Relaxed structures: MnFePd3Co3

Biaxial strain was applied to MnFePd3Co3 in the (010) plane. Positive strain is tensile. Indices refer to the conventional cell of the ordered crystal (P2/m). On the tetragonal axes of the simpler crystal in which Co and Pd aren't told apart, (010) is of the type {001}. The atoms and the rest of the lattice relaxed, so that the only stress is the imposed one.

MnFePd3Co3 (P2/m), +1.5% biaxial strain in the (010) plane, spin-polarized, relaxed in PBEsol (GPAW):
{"group": "P2/m", "cell": {"a": 5.306, "b": 3.602, "c": 5.329, "beta": 91.24}, "sites": [["Co", "1c", 0, 0, 0.5], ["Co", "2n", 0.2482, 0.5, 0.7368], ["Fe", "1g", 0.5, 0, 0.5], ["Mn", "1a", 0, 0, 0], ["Pd", "1d", 0.5, 0, 0], ["Pd", "2n", 0.2445, 0.5, 0.256]]}

MnFePd3Co3 (P2/m), +3% biaxial strain in the (010) plane, spin-polarized, relaxed in PBEsol (GPAW):
{"group": "P2/m", "cell": {"a": 5.384, "b": 3.529, "c": 5.408, "beta": 91.24}, "sites": [["Co", "1c", 0, 0, 0.5], ["Co", "2n", 0.2481, 0.5, 0.7357], ["Fe", "1g", 0.5, 0, 0.5], ["Mn", "1a", 0, 0, 0], ["Pd", "1d", 0.5, 0, 0], ["Pd", "2n", 0.2441, 0.5, 0.2572]]}

MnFePd3Co3 (P2/m), +4.5% biaxial strain in the (010) plane, spin-polarized, relaxed in PBEsol (GPAW):
{"group": "P2/m", "cell": {"a": 5.463, "b": 3.453, "c": 5.487, "beta": 91.24}, "sites": [["Co", "1c", 0, 0, 0.5], ["Co", "2n", 0.2483, 0.5, 0.7345], ["Fe", "1g", 0.5, 0, 0.5], ["Mn", "1a", 0, 0, 0], ["Pd", "1d", 0.5, 0, 0], ["Pd", "2n", 0.2434, 0.5, 0.2584]]}

MnFePd3Co3 (P2/m), +4.5% biaxial strain in the (010) plane, other dimensions held, spin-polarized, relaxed in PBEsol (GPAW):
{"group": "P2/m", "cell": {"a": 5.463, "b": 3.675, "c": 5.487, "beta": 91.24}, "sites": [["Co", "1c", 0, 0, 0.5], ["Co", "2n", 0.2492, 0.5, 0.733], ["Fe", "1g", 0.5, 0, 0.5], ["Mn", "1a", 0, 0, 0], ["Pd", "1d", 0.5, 0, 0], ["Pd", "2n", 0.2451, 0.5, 0.2563]]}
